Relaxed structures: BeO

In BeO, one Be atom in 32 was replaced by Sb or Au. All runs used one cell of 64 atoms, in which the atoms and the lattice relaxed.

Sb substituting for Be in BeO (P42/mnm), 1 in 32, spin-polarized, relaxed in HSE06:
{"group": "Fmm2", "cell": {"a": 10.828, "b": 13.091, "c": 13.357}, "sites": [["Be", "4a", 0, 0, 0.4194], ["Be", "4a", 0, 0, 0.5863], ["Be", "4a", 0, 0, 0.895], ["Be", "8b", 0.25, 0.25, 0.1621], ["Be", "8b", 0.25, 0.25, 0.3356], ["Be", "8c", 0, 0.2464, 0.1625], ["Be", "8c", 0, 0.2498, 0.3381], ["Be", "8d", 0.2404, 0, 0.5897], ["Be", "8d", 0.2469, 0, 0.9161], ["Be", "16e", 0.1241, 0.0878, 0.7477], ["Be", "16e", 0.1244, 0.167, 0.991], ["Be", "16e", 0.1259, 0.162, 0.5011], ["Be", "16e", 0.1329, 0.0889, 0.2633], ["O", "8c", 0, 0.0944, 0.5026], ["O", "8c", 0, 0.1071, 0.959], ["O", "8c", 0, 0.1519, 0.2539], ["O", "8c", 0, 0.1589, 0.7486], ["O", "8d", 0.1187, 0, 0.6544], ["O", "8d", 0.1253, 0, 0.3542], ["O", "8d", 0.1303, 0, 0.8368], ["O", "8d", 0.1583, 0, 0.1797], ["O", "16e", 0.1245, 0.2485, 0.0923], ["O", "16e", 0.128, 0.242, 0.4046], ["O", "16e", 0.2462, 0.1585, 0.7514], ["O", "16e", 0.2466, 0.0934, 0.0023], ["Sb", "4a", 0, 0, 0.0977]]}

Sb substituting for Be in BeO (P42/mnm), 1 in 32, spin-polarized, relaxed in PBEsol:
{"group": "Fmm2", "cell": {"a": 10.869, "b": 13.117, "c": 13.378}, "sites": [["Be", "4a", 0, 0, 0.4192], ["Be", "4a", 0, 0, 0.5862], ["Be", "4a", 0, 0, 0.8948], ["Be", "8b", 0.25, 0.25, 0.1622], ["Be", "8b", 0.25, 0.25, 0.3357], ["Be", "8c", 0, 0.2459, 0.1624], ["Be", "8c", 0, 0.2499, 0.8383], ["Be", "8d", 0.2404, 0, 0.5894], ["Be", "8d", 0.2468, 0, 0.9158], ["Be", "16e", 0.1241, 0.0878, 0.7475], ["Be", "16e", 0.1247, 0.1669, 0.9917], ["Be", "16e", 0.1258, 0.1619, 0.5011], ["Be", "16e", 0.1327, 0.089, 0.2631], ["O", "8c", 0, 0.0945, 0.5025], ["O", "8c", 0, 0.1071, 0.9593], ["O", "8c", 0, 0.1519, 0.2539], ["O", "8c", 0, 0.1589, 0.7486], ["O", "8d", 0.1185, 0, 0.6543], ["O", "8d", 0.1253, 0, 0.3541], ["O", "8d", 0.1303, 0, 0.8369], ["O", "8d", 0.1595, 0, 0.1796], ["O", "16e", 0.1245, 0.2484, 0.0924], ["O", "16e", 0.1279, 0.2421, 0.4047], ["O", "16e", 0.2462, 0.1585, 0.7514], ["O", "16e", 0.2468, 0.0935, 0.0022], ["Sb", "4a", 0, 0, 0.0972]]}

Sb substituting for Be in BeO (P42/mnm), 1 in 32, spin-polarized, relaxed in r2SCAN:
{"group": "Fmm2", "cell": {"a": 10.852, "b": 13.115, "c": 13.379}, "sites": [["Be", "4a", 0, 0, 0.4193], ["Be", "4a", 0, 0, 0.5863], ["Be", "4a", 0, 0, 0.895], ["Be", "8b", 0.25, 0.25, 0.1621], ["Be", "8b", 0.25, 0.25, 0.3356], ["Be", "8c", 0, 0.2464, 0.1624], ["Be", "8c", 0, 0.2497, 0.338], ["Be", "8d", 0.2404, 0, 0.5897], ["Be", "8d", 0.2469, 0, 0.916], ["Be", "16e", 0.1241, 0.0878, 0.7477], ["Be", "16e", 0.1245, 0.1669, 0.9911], ["Be", "16e", 0.1258, 0.1619, 0.5011], ["Be", "16e", 0.1329, 0.0889, 0.2632], ["O", "8c", 0, 0.0945, 0.5026], ["O", "8c", 0, 0.1071, 0.9592], ["O", "8c", 0, 0.1518, 0.2541], ["O", "8c", 0, 0.1588, 0.7487], ["O", "8d", 0.1186, 0, 0.6543], ["O", "8d", 0.1253, 0, 0.3542], ["O", "8d", 0.1302, 0, 0.8368], ["O", "8d", 0.1588, 0, 0.1796], ["O", "16e", 0.1245, 0.2485, 0.0924], ["O", "16e", 0.1279, 0.242, 0.4045], ["O", "16e", 0.2462, 0.1585, 0.7515], ["O", "16e", 0.2467, 0.0935, 0.0023], ["Sb", "4a", 0, 0, 0.0977]]}

Sb substituting for Be in BeO (P42/mnm), 1 in 32, spin-polarized, relaxed in r2SCAN+D3(BJ)-ATM:
{"group": "Fmm2", "cell": {"a": 10.831, "b": 13.081, "c": 13.346}, "sites": [["Be", "4a", 0, 0, 0.4194], ["Be", "4a", 0, 0, 0.5863], ["Be", "4a", 0, 0, 0.8948], ["Be", "8b", 0.25, 0.25, 0.1621], ["Be", "8b", 0.25, 0.25, 0.3356], ["Be", "8c", 0, 0.2464, 0.1625], ["Be", "8c", 0, 0.2497, 0.3381], ["Be", "8d", 0.2405, 0, 0.5896], ["Be", "8d", 0.2468, 0, 0.916], ["Be", "16e", 0.1241, 0.0878, 0.7476], ["Be", "16e", 0.1244, 0.167, 0.9911], ["Be", "16e", 0.1259, 0.1619, 0.5012], ["Be", "16e", 0.1328, 0.0889, 0.2633], ["O", "8c", 0, 0.0945, 0.5026], ["O", "8c", 0, 0.1072, 0.9588], ["O", "8c", 0, 0.1518, 0.2541], ["O", "8c", 0, 0.1587, 0.7486], ["O", "8d", 0.1186, 0, 0.6542], ["O", "8d", 0.1253, 0, 0.3544], ["O", "8d", 0.1304, 0, 0.8368], ["O", "8d", 0.1588, 0, 0.1796], ["O", "16e", 0.1244, 0.2484, 0.0924], ["O", "16e", 0.128, 0.2419, 0.4045], ["O", "16e", 0.2462, 0.1584, 0.7514], ["O", "16e", 0.2466, 0.0936, 0.0023], ["Sb", "4a", 0, 0, 0.0975]]}

Au substituting for Be in BeO (P42/mnm), 1 in 32, spin-polarized, relaxed in HSE06:
{"group": "Fmm2", "cell": {"a": 10.832, "b": 13.073, "c": 13.25}, "sites": [["Au", "4a", 0, 0, 0.0875], ["Be", "4a", 0, 0, 0.4179], ["Be", "4a", 0, 0, 0.5866], ["Be", "4a", 0, 0, 0.8984], ["Be", "8b", 0.25, 0.25, 0.1632], ["Be", "8b", 0.25, 0.25, 0.3357], ["Be", "8c", 0, 0.2477, 0.1631], ["Be", "8c", 0, 0.2479, 0.3363], ["Be", "8d", 0.2432, 0, 0.5899], ["Be", "8d", 0.2485, 0, 0.9159], ["Be", "16e", 0.1244, 0.0873, 0.748], ["Be", "16e", 0.125, 0.162, 0.5006], ["Be", "16e", 0.1276, 0.1673, 0.9939], ["Be", "16e", 0.1316, 0.0869, 0.2587], ["O", "8c", 0, 0.0946, 0.5022], ["O", "8c", 0, 0.1059, 0.9709], ["O", "8c", 0, 0.1524, 0.2506], ["O", "8c", 0, 0.158, 0.7498], ["O", "8d", 0.1187, 0, 0.6549], ["O", "8d", 0.1248, 0, 0.3526], ["O", "8d", 0.1284, 0, 0.8396], ["O", "8d", 0.1582, 0, 0.1764], ["O", "16e", 0.1246, 0.2482, 0.093], ["O", "16e", 0.1266, 0.2443, 0.4046], ["O", "16e", 0.2466, 0.158, 0.7516], ["O", "16e", 0.2485, 0.0942, 0.0015]]}

Au substituting for Be in BeO (P42/mnm), 1 in 32, spin-polarized, relaxed in PBEsol:
{"group": "Fmm2", "cell": {"a": 10.867, "b": 13.101, "c": 13.277}, "sites": [["Au", "4a", 0, 0, 0.0884], ["Be", "4a", 0, 0, 0.4178], ["Be", "4a", 0, 0, 0.5865], ["Be", "4a", 0, 0, 0.8987], ["Be", "8b", 0.25, 0.25, 0.1632], ["Be", "8b", 0.25, 0.25, 0.3358], ["Be", "8c", 0, 0.2475, 0.1632], ["Be", "8c", 0, 0.2483, 0.3366], ["Be", "8d", 0.2434, 0, 0.5893], ["Be", "8d", 0.2484, 0, 0.9156], ["Be", "16e", 0.1245, 0.0873, 0.7478], ["Be", "16e", 0.125, 0.162, 0.5007], ["Be", "16e", 0.1276, 0.1669, 0.9945], ["Be", "16e", 0.1311, 0.0871, 0.2587], ["O", "8c", 0, 0.0947, 0.5021], ["O", "8c", 0, 0.1063, 0.9701], ["O", "8c", 0, 0.1527, 0.251], ["O", "8c", 0, 0.1579, 0.7498], ["O", "8d", 0.1189, 0, 0.6547], ["O", "8d", 0.1246, 0, 0.3524], ["O", "8d", 0.1285, 0, 0.8396], ["O", "8d", 0.1584, 0, 0.1761], ["O", "16e", 0.1246, 0.2482, 0.0931], ["O", "16e", 0.1266, 0.2444, 0.4047], ["O", "16e", 0.2468, 0.1579, 0.7516], ["O", "16e", 0.2487, 0.0943, 0.0014]]}

Au substituting for Be in BeO (P42/mnm), 1 in 32, spin-polarized, relaxed in r2SCAN:
{"group": "Fmm2", "cell": {"a": 10.856, "b": 13.092, "c": 13.272}, "sites": [["Au", "4a", 0, 0, 0.088], ["Be", "4a", 0, 0, 0.4178], ["Be", "4a", 0, 0, 0.5866], ["Be", "4a", 0, 0, 0.8984], ["Be", "8b", 0.25, 0.25, 0.1632], ["Be", "8b", 0.25, 0.25, 0.3357], ["Be", "8c", 0, 0.2476, 0.1631], ["Be", "8c", 0, 0.2479, 0.3364], ["Be", "8d", 0.2431, 0, 0.5898], ["Be", "8d", 0.2485, 0, 0.9158], ["Be", "16e", 0.1244, 0.0874, 0.7479], ["Be", "16e", 0.125, 0.162, 0.5007], ["Be", "16e", 0.1276, 0.1671, 0.9941], ["Be", "16e", 0.1316, 0.0869, 0.2586], ["O", "8c", 0, 0.0947, 0.5022], ["O", "8c", 0, 0.1063, 0.9703], ["O", "8c", 0, 0.1523, 0.2507], ["O", "8c", 0, 0.158, 0.7498], ["O", "8d", 0.1187, 0, 0.6547], ["O", "8d", 0.1247, 0, 0.3527], ["O", "8d", 0.1284, 0, 0.8396], ["O", "8d", 0.1587, 0, 0.1765], ["O", "16e", 0.1246, 0.2482, 0.0931], ["O", "16e", 0.1266, 0.2443, 0.4046], ["O", "16e", 0.2466, 0.1579, 0.7517], ["O", "16e", 0.2486, 0.0944, 0.0014]]}

Au substituting for Be in BeO (P42/mnm), 1 in 32, spin-polarized, relaxed in r2SCAN+D3(BJ)-ATM:
{"group": "Fmm2", "cell": {"a": 10.837, "b": 13.06, "c": 13.24}, "sites": [["Au", "4a", 0, 0, 0.0881], ["Be", "4a", 0, 0, 0.4179], ["Be", "4a", 0, 0, 0.5865], ["Be", "4a", 0, 0, 0.8983], ["Be", "8b", 0.25, 0.25, 0.1632], ["Be", "8b", 0.25, 0.25, 0.3357], ["Be", "8c", 0, 0.2475, 0.1631], ["Be", "8c", 0, 0.2479, 0.3364], ["Be", "8d", 0.2431, 0, 0.5897], ["Be", "8d", 0.2484, 0, 0.9158], ["Be", "16e", 0.1244, 0.0874, 0.7479], ["Be", "16e", 0.125, 0.162, 0.5007], ["Be", "16e", 0.1276, 0.1671, 0.9941], ["Be", "16e", 0.1315, 0.0869, 0.2587], ["O", "8c", 0, 0.0948, 0.5022], ["O", "8c", 0, 0.1064, 0.9701], ["O", "8c", 0, 0.1522, 0.2507], ["O", "8c", 0, 0.1579, 0.7498], ["O", "8d", 0.1187, 0, 0.6546], ["O", "8d", 0.1247, 0, 0.3528], ["O", "8d", 0.1285, 0, 0.8396], ["O", "8d", 0.1588, 0, 0.1765], ["O", "16e", 0.1246, 0.2481, 0.0932], ["O", "16e", 0.1266, 0.2443, 0.4045], ["O", "16e", 0.2466, 0.1579, 0.7516], ["O", "16e", 0.2486, 0.0944, 0.0015]]}
